Relaxed structures: Y6SbP2Se3

In Y6SbP2Se3, one P atom in 6 was replaced by Cl, As or Br. All runs used one cell of 36 atoms, in which the atoms and the lattice relaxed.

Y6SbP2Se3 (P-1), relaxed in HISS:
{"group": "P-1", "cell": {"a": 4.079, "b": 8.247, "c": 9.172, "alpha": 76.97, "beta": 77.16, "gamma": 89.99}, "sites": [["P", "2i", 0.332, 0.6631, 0.3359], ["Sb", "1a", 0, 0, 0], ["Se", "1c", 0, 0.5, 0], ["Se", "2i", 0.3361, 0.1659, 0.328], ["Y", "2i", 0.1714, 0.1081, 0.657], ["Y", "2i", 0.1732, 0.5726, 0.6536], ["Y", "2i", 0.4916, 0.7372, 0.0168]]}

Y6SbP2Se3 (P-1), relaxed in HSE06:
{"group": "P-1", "cell": {"a": 4.079, "b": 8.252, "c": 9.174, "alpha": 76.97, "beta": 77.17, "gamma": 89.99}, "sites": [["P", "2i", 0.3319, 0.663, 0.336], ["Sb", "1a", 0, 0, 0], ["Se", "1c", 0, 0.5, 0], ["Se", "2i", 0.3364, 0.1658, 0.3274], ["Y", "2i", 0.1717, 0.1081, 0.6564], ["Y", "2i", 0.1731, 0.5728, 0.6538], ["Y", "2i", 0.4915, 0.7367, 0.0172]]}

Cl substituting for P in Y6SbP2Se3 (P-1), 1 in 6, relaxed in r2SCAN:
36
Lattice="1.9108 4.1051 -8.0347 8.9932 6.1541 0.0088 8.9921 -6.1525 0.013" pbc="T T T"
Y 4.76 4.102 -7.152
Y 13.773 6.152 -7.15
Y 13.757 2.065 -7.146
Se 7.648 0.026 -6.763
Se 7.632 4.118 -6.679
Se 16.616 2.021 -6.594
Y 10.598 -0.004 -5.903
Y 10.598 4.108 -5.915
Y 10.594 8.211 -5.913
P 13.287 0.008 -5.299
P 4.289 2.055 -5.329
P 13.29 4.099 -5.303
Y 15.948 4.274 -4.699
Y 6.949 6.007 -4.676
Y 6.944 2.044 -4.591
Se 9.902 -2.062 -4.016
Se 9.903 2.056 -4.035
Se 9.912 6.167 -4.015
Y 3.924 0.001 -3.455
Y 12.773 2.052 -3.498
Y 12.909 -2.047 -3.429
P 6.617 -0.004 -2.698
Cl 15.599 2.055 -2.672
P 6.612 4.107 -2.691
Y 9.351 0.003 -2.112
Y 9.354 4.099 -2.105
Y 9.677 -4.099 -2.041
Se 12.276 0.02 -1.337
Se 3.341 2.047 -1.306
Se 12.272 4.088 -1.347
Y 6.135 2.051 -0.864
Y 6.06 -1.853 -0.723
Y 15.049 -0.209 -0.685
Sb 8.962 -2.068 -0.02
Sb 17.949 0.019 -0.012
Sb 8.997 2.053 0.004

Cl substituting for P in Y6SbP2Se3 (P-1), 1 in 6, relaxed in PBEsol:
36
Lattice="1.8758 4.0512 -7.9324 8.8628 6.0722 0.0163 8.8619 -6.071 0.0213" pbc="T T T"
Y 13.57 2.037 -7.058
Y 4.702 4.047 -7.075
Y 13.585 6.072 -7.062
Se 7.549 0.027 -6.662
Se 7.531 4.064 -6.586
Se 16.386 1.99 -6.503
Y 10.426 -0.003 -5.81
Y 10.423 4.054 -5.822
Y 10.424 8.102 -5.823
P 4.227 2.028 -5.258
P 13.094 0.008 -5.222
P 13.095 4.045 -5.226
Y 15.735 4.198 -4.623
Y 6.867 5.944 -4.605
Y 6.863 2.018 -4.536
Se 9.761 -2.031 -3.961
Se 9.762 2.029 -3.974
Se 9.771 6.082 -3.96
Y 12.701 -2.02 -3.36
Y 3.845 0.001 -3.395
Y 12.592 2.026 -3.418
P 6.512 -0.001 -2.66
P 6.51 4.05 -2.653
Cl 15.375 2.031 -2.621
Y 9.217 0.002 -2.09
Y 9.22 4.046 -2.083
Y 9.503 -4.044 -2.028
Se 12.073 0.018 -1.306
Se 3.272 2.019 -1.29
Se 12.07 4.038 -1.315
Y 6.029 2.024 -0.833
Y 5.96 -1.846 -0.714
Y 14.816 -0.189 -0.666
Sb 8.834 -2.039 -0.007
Sb 17.69 0.017 0.008
Sb 8.868 2.024 0.011

Cl substituting for P in Y6SbP2Se3 (P-1), 1 in 6, relaxed in HISS:
36
Lattice="1.901 4.09 -8.0034 8.961 6.1309 0.0118 8.9594 -6.1286 0.0166" pbc="T T T"
Y 13.701 2.057 -7.11
Y 4.736 4.089 -7.117
Y 13.716 6.129 -7.111
Se 7.618 0.028 -6.742
Se 7.602 4.102 -6.653
Se 16.555 2.014 -6.56
Y 10.563 -0.003 -5.875
Y 10.563 4.094 -5.888
Y 10.559 8.18 -5.887
P 13.237 0.009 -5.272
P 4.272 2.048 -5.306
P 13.241 4.084 -5.276
Y 15.884 4.262 -4.678
Y 6.917 5.983 -4.658
Y 6.912 2.037 -4.571
Se 9.862 -2.056 -3.997
Se 9.86 2.05 -4.019
Se 9.871 6.145 -3.996
Y 12.723 2.044 -3.484
Y 12.861 -2.041 -3.415
Y 3.91 0.004 -3.443
P 6.594 -0.005 -2.686
Cl 15.542 2.049 -2.653
P 6.588 4.093 -2.678
Y 9.319 0.005 -2.1
Y 9.322 4.082 -2.092
Y 9.646 -4.082 -2.027
Se 12.233 0.022 -1.326
Se 3.333 2.039 -1.296
Se 12.23 4.072 -1.338
Y 6.115 2.041 -0.863
Y 6.038 -1.846 -0.72
Y 14.995 -0.207 -0.678
Sb 8.929 -2.06 -0.017
Sb 17.882 0.02 -0.006
Sb 8.963 2.045 0.007

Cl substituting for P in Y6SbP2Se3 (P-1), 1 in 6, relaxed in HSE06:
36
Lattice="1.8998 4.0917 -8.0081 8.9648 6.1333 0.0139 8.9633 -6.131 0.019" pbc="T T T"
Y 13.71 2.059 -7.111
Y 4.741 4.088 -7.122
Y 13.726 6.133 -7.114
Se 7.625 0.029 -6.743
Se 7.608 4.106 -6.653
Se 16.565 2.012 -6.56
Y 10.567 -0.004 -5.874
Y 10.567 4.097 -5.887
Y 10.565 8.183 -5.885
P 13.242 0.009 -5.273
P 4.274 2.049 -5.308
P 13.245 4.086 -5.277
Y 15.892 4.266 -4.68
Y 6.92 5.984 -4.659
Y 6.916 2.038 -4.575
Se 9.864 -2.056 -3.998
Se 9.863 2.051 -4.02
Se 9.874 6.147 -3.997
Y 12.726 2.045 -3.482
Y 12.862 -2.041 -3.41
Y 3.906 0.004 -3.442
P 6.595 -0.003 -2.687
P 6.589 4.093 -2.679
Cl 15.546 2.049 -2.65
Y 9.321 0.004 -2.104
Y 9.325 4.085 -2.095
Y 9.657 -4.084 -2.028
Se 12.232 0.022 -1.323
Se 3.334 2.04 -1.294
Se 12.228 4.074 -1.336
Y 6.115 2.042 -0.86
Y 6.034 -1.841 -0.716
Y 14.995 -0.212 -0.672
Sb 8.932 -2.061 -0.015
Sb 17.889 0.02 -0.002
Sb 8.968 2.046 0.008

As substituting for P in Y6SbP2Se3 (P-1), 1 in 6, relaxed in r2SCAN:
36
Lattice="1.9171 4.1011 -8.0608 8.9882 6.1538 0.0036 8.9874 -6.1527 0.0017" pbc="T T T"
Y 13.776 2.051 -7.189
Y 4.787 4.094 -7.188
Y 13.78 6.158 -7.189
Se 7.639 0.007 -6.731
Se 16.623 2.043 -6.706
Se 7.638 4.103 -6.721
Y 10.555 -0.002 -5.941
Y 10.557 4.104 -5.939
Y 10.56 8.202 -5.936
P 13.278 0 -5.343
P 4.29 2.05 -5.346
P 13.28 4.104 -5.342
Y 6.967 2.049 -4.615
Y 15.964 4.149 -4.641
Y 6.976 6.109 -4.641
Se 9.945 -2.049 -4.03
Se 9.934 2.051 -4.036
Se 9.946 6.151 -4.027
Y 3.929 0.006 -3.451
Y 12.873 2.051 -3.456
Y 12.916 -2.056 -3.447
P 6.613 0.004 -2.714
As 15.612 2.052 -2.701
P 6.613 4.098 -2.712
Y 9.415 -4.101 -2.101
Y 9.342 0.005 -2.118
Y 9.343 4.098 -2.118
Se 12.253 -0.001 -1.337
Se 3.281 2.05 -1.33
Se 12.252 4.104 -1.339
Y 6.114 2.053 -0.871
Y 6.099 -2.002 -0.83
Y 15.086 -0.049 -0.827
Sb 8.986 -2.049 0
Sb 8.988 2.052 0.003
Sb 8.985 6.151 0.002

As substituting for P in Y6SbP2Se3 (P-1), 1 in 6, relaxed in PBEsol:
36
Lattice="1.8803 4.0477 -7.958 8.8606 6.0737 0.0142 8.8605 -6.0736 0.0121" pbc="T T T"
Y 13.585 2.023 -7.091
Y 4.724 4.042 -7.104
Y 13.589 6.077 -7.093
Se 7.539 0.008 -6.642
Se 16.395 2.012 -6.601
Se 7.536 4.051 -6.628
Y 10.392 -0.002 -5.844
Y 10.393 4.05 -5.843
Y 10.396 8.095 -5.839
P 13.087 -0.002 -5.26
P 4.227 2.023 -5.274
P 13.089 4.05 -5.26
Y 6.882 2.023 -4.559
Y 15.751 4.093 -4.572
Y 6.889 6.03 -4.58
Se 9.799 -2.023 -3.969
Se 9.786 2.024 -3.975
Se 9.8 6.071 -3.965
Y 12.711 -2.03 -3.38
Y 3.851 0.004 -3.394
Y 12.669 2.024 -3.389
P 6.512 0.005 -2.674
P 6.511 4.043 -2.671
As 15.384 2.024 -2.648
Y 9.286 -4.049 -2.076
Y 9.213 0.005 -2.092
Y 9.213 4.044 -2.092
Se 12.062 -0.002 -1.304
Se 3.222 2.023 -1.307
Se 12.061 4.051 -1.306
Y 5.998 -1.975 -0.804
Y 14.858 -0.051 -0.789
Y 6.015 2.025 -0.842
Sb 8.859 -2.023 0.009
Sb 8.862 2.025 0.014
Sb 8.857 6.072 0.012

As substituting for P in Y6SbP2Se3 (P-1), 1 in 6, relaxed in HISS:
36
Lattice="1.9074 4.0861 -8.0293 8.9533 6.1319 0.0064 8.9519 -6.1299 0.0043" pbc="T T T"
Y 13.717 2.044 -7.155
Y 4.764 4.079 -7.156
Y 13.721 6.137 -7.154
Se 7.606 0.008 -6.704
Se 16.556 2.036 -6.676
Se 7.605 4.089 -6.694
Y 10.512 -0.001 -5.916
Y 10.515 4.09 -5.915
Y 10.518 8.173 -5.911
P 13.223 0 -5.318
P 4.271 2.043 -5.324
P 13.225 4.089 -5.317
Y 6.935 2.042 -4.594
Y 15.898 4.136 -4.617
Y 6.945 6.085 -4.62
Se 9.904 -2.041 -4.011
Se 9.894 2.044 -4.018
Se 9.906 6.129 -4.008
Y 12.867 -2.049 -3.433
Y 3.915 0.007 -3.438
Y 12.824 2.044 -3.44
P 6.588 0.004 -2.701
As 15.553 2.045 -2.687
P 6.587 4.083 -2.7
Y 9.38 -4.086 -2.088
Y 9.305 0.006 -2.105
Y 9.306 4.083 -2.105
Se 12.205 0 -1.327
Se 3.269 2.042 -1.322
Se 12.205 4.09 -1.329
Y 6.092 2.046 -0.869
Y 6.076 -1.994 -0.826
Y 15.029 -0.049 -0.821
Sb 8.95 -2.041 0.002
Sb 8.952 2.045 0.006
Sb 8.95 6.13 0.005

As substituting for P in Y6SbP2Se3 (P-1), 1 in 6, relaxed in HSE06:
36
Lattice="1.9077 4.0865 -8.034 8.9561 6.1323 0.0066 8.9548 -6.1303 0.0047" pbc="T T T"
Y 13.726 2.044 -7.158
Y 4.77 4.079 -7.16
Y 13.73 6.138 -7.157
Se 7.614 0.008 -6.71
Se 16.566 2.035 -6.679
Se 7.613 4.09 -6.698
Y 10.517 -0.001 -5.916
Y 10.519 4.09 -5.914
Y 10.523 8.173 -5.911
P 13.228 0 -5.321
P 4.273 2.043 -5.327
P 13.23 4.09 -5.32
Y 6.94 2.042 -4.599
Y 15.905 4.137 -4.622
Y 6.949 6.085 -4.624
Se 9.907 -2.041 -4.013
Se 9.896 2.044 -4.021
Se 9.909 6.129 -4.01
Y 12.868 -2.049 -3.432
Y 3.913 0.007 -3.438
Y 12.825 2.044 -3.44
P 6.588 0.004 -2.703
As 15.557 2.045 -2.687
P 6.588 4.083 -2.702
Y 9.383 -4.086 -2.093
Y 9.306 0.006 -2.11
Y 9.307 4.083 -2.11
Se 12.203 0 -1.327
Se 3.266 2.042 -1.321
Se 12.203 4.09 -1.329
Y 6.09 2.046 -0.87
Y 6.073 -1.992 -0.827
Y 15.029 -0.05 -0.821
Sb 8.953 -2.041 0.002
Sb 8.955 2.045 0.006
Sb 8.952 6.13 0.004

Br substituting for P in Y6SbP2Se3 (P-1), 1 in 6, relaxed in r2SCAN:
36
Lattice="1.9096 4.1136 -8.0462 9.0088 6.1681 0.0144 9.0077 -6.1666 0.0174" pbc="T T T"
Y 4.76 4.107 -7.16
Y 13.792 6.168 -7.155
Y 13.773 2.069 -7.147
Se 7.658 0.035 -6.783
Se 7.64 4.128 -6.683
Se 16.636 2.014 -6.579
Y 10.611 -0.005 -5.912
Y 10.615 4.118 -5.92
Y 10.611 8.227 -5.913
P 13.301 0.005 -5.301
P 4.291 2.059 -5.336
P 13.308 4.111 -5.306
Y 15.973 4.316 -4.72
Y 6.954 5.991 -4.694
Y 6.948 2.049 -4.596
Se 9.919 -2.066 -4.017
Se 9.9 2.061 -4.044
Se 9.929 6.178 -4.013
Y 3.93 0.004 -3.461
Y 12.752 2.056 -3.509
Y 12.929 -2.056 -3.429
P 6.628 0.003 -2.702
P 6.62 4.109 -2.689
Br 15.655 2.06 -2.649
Y 9.366 0.006 -2.111
Y 9.369 4.107 -2.102
Y 9.731 -4.109 -2.032
Se 12.297 0.016 -1.334
Se 3.366 2.051 -1.296
Se 12.292 4.101 -1.346
Y 6.153 2.054 -0.861
Y 6.063 -1.827 -0.706
Y 15.067 -0.243 -0.655
Sb 8.978 -2.071 -0.018
Sb 17.979 0.017 -0.002
Sb 9.016 2.058 0.01

Br substituting for P in Y6SbP2Se3 (P-1), 1 in 6, relaxed in PBEsol:
36
Lattice="1.8742 4.0598 -7.9418 8.8785 6.0863 0.0224 8.8775 -6.0849 0.0263" pbc="T T T"
Y 13.584 2.041 -7.057
Y 4.701 4.053 -7.081
Y 13.604 6.088 -7.065
Se 7.559 0.038 -6.684
Se 7.538 4.076 -6.587
Se 16.405 1.98 -6.481
Y 10.439 -0.004 -5.817
Y 10.439 4.065 -5.827
Y 10.441 8.119 -5.823
P 4.229 2.032 -5.264
P 13.108 0.005 -5.222
P 13.112 4.057 -5.227
Y 15.76 4.241 -4.644
Y 6.87 5.927 -4.62
Y 6.865 2.023 -4.541
Se 9.775 -2.036 -3.961
Se 9.756 2.034 -3.984
Se 9.786 6.095 -3.958
Y 12.721 -2.029 -3.359
Y 3.851 0.004 -3.4
Y 12.568 2.031 -3.429
P 6.524 0.006 -2.664
Br 15.428 2.035 -2.592
P 6.518 4.051 -2.649
Y 9.233 0.005 -2.088
Y 9.236 4.053 -2.08
Y 9.57 -4.054 -2.016
Se 12.094 0.015 -1.303
Se 3.305 2.023 -1.278
Se 12.09 4.05 -1.314
Y 6.052 2.027 -0.827
Y 5.961 -1.814 -0.694
Y 14.833 -0.226 -0.631
Sb 8.848 -2.043 -0.007
Sb 17.718 0.017 0.016
Sb 8.889 2.03 0.017

Br substituting for P in Y6SbP2Se3 (P-1), 1 in 6, relaxed in HISS:
36
Lattice="1.9002 4.0978 -8.0131 8.975 6.1439 0.0166 8.9734 -6.1416 0.0202" pbc="T T T"
Y 13.715 2.061 -7.111
Y 4.736 4.095 -7.123
Y 13.734 6.144 -7.116
Se 7.627 0.036 -6.759
Se 7.61 4.112 -6.656
Se 16.573 2.007 -6.547
Y 10.576 -0.004 -5.883
Y 10.579 4.103 -5.893
Y 10.575 8.196 -5.886
P 13.249 0.006 -5.275
P 4.274 2.052 -5.313
P 13.256 4.095 -5.279
Y 15.907 4.3 -4.697
Y 6.921 5.969 -4.674
Y 6.916 2.041 -4.575
Se 9.877 -2.058 -3.998
Se 9.857 2.055 -4.027
Se 9.887 6.155 -3.994
Y 12.706 2.048 -3.494
Y 12.879 -2.05 -3.416
Y 3.915 0.008 -3.449
P 6.604 0.001 -2.689
P 6.595 4.095 -2.676
Br 15.599 2.053 -2.633
Y 9.333 0.007 -2.099
Y 9.336 4.09 -2.089
Y 9.694 -4.092 -2.02
Se 12.251 0.017 -1.323
Se 3.356 2.043 -1.287
Se 12.246 4.084 -1.338
Y 6.132 2.044 -0.86
Y 6.04 -1.821 -0.703
Y 15.011 -0.238 -0.65
Sb 8.943 -2.063 -0.016
Sb 17.909 0.018 0.002
Sb 8.98 2.05 0.012

Br substituting for P in Y6SbP2Se3 (P-1), 1 in 6, relaxed in HSE06:
36
Lattice="1.899 4.0994 -8.0175 8.9787 6.1461 0.0187 8.977 -6.1437 0.0226" pbc="T T T"
Y 13.723 2.063 -7.112
Y 4.741 4.094 -7.128
Y 13.743 6.147 -7.118
Se 7.634 0.037 -6.761
Se 7.616 4.116 -6.656
Se 16.582 2.005 -6.545
Y 10.579 -0.005 -5.881
Y 10.582 4.106 -5.892
Y 10.581 8.198 -5.884
P 13.254 0.006 -5.275
P 4.276 2.052 -5.315
P 13.261 4.097 -5.28
Y 15.914 4.303 -4.698
Y 6.924 5.97 -4.674
Y 6.92 2.042 -4.579
Se 9.879 -2.059 -3.999
Se 9.86 2.055 -4.029
Se 9.889 6.157 -3.996
Y 12.708 2.049 -3.491
Y 12.879 -2.05 -3.411
Y 3.911 0.007 -3.447
P 6.604 0.003 -2.691
P 6.596 4.094 -2.677
Br 15.604 2.054 -2.628
Y 9.335 0.006 -2.102
Y 9.339 4.092 -2.093
Y 9.706 -4.093 -2.021
Se 12.249 0.017 -1.321
Se 3.358 2.043 -1.285
Se 12.244 4.086 -1.336
Y 6.132 2.045 -0.857
Y 6.036 -1.817 -0.701
Y 15.01 -0.243 -0.645
Sb 8.945 -2.064 -0.014
Sb 17.915 0.018 0.006
Sb 8.985 2.051 0.013
